Relaxed structures: CsW2O6

In CsW2O6, a fraction x of the Cs atoms was replaced by Rb. Every composition used one cell of 18 atoms with 2 of these sites, and the atoms and the lattice relaxed.

CsW2O6 (Fd-3m), unstable to distortion according to a learned potential, relaxed in PBEsol (VASP):
{"group": "Fd-3m", "origin": 2, "cell": {"a": 10.347}, "sites": [["Cs", "8a", 0.125, 0.125, 0.125], ["O", "48f", 0.0599, 0.375, 0.875], ["W", "16d", 0, 0, 0.5]]}

RbW2O6 (Fd-3m), unstable to distortion according to a learned potential, relaxed in PBEsol (VASP):
{"group": "Fd-3m", "origin": 2, "cell": {"a": 10.324}, "sites": [["O", "48f", 0.0607, 0.375, 0.875], ["Rb", "8a", 0.125, 0.125, 0.125], ["W", "16d", 0, 0, 0.5]]}
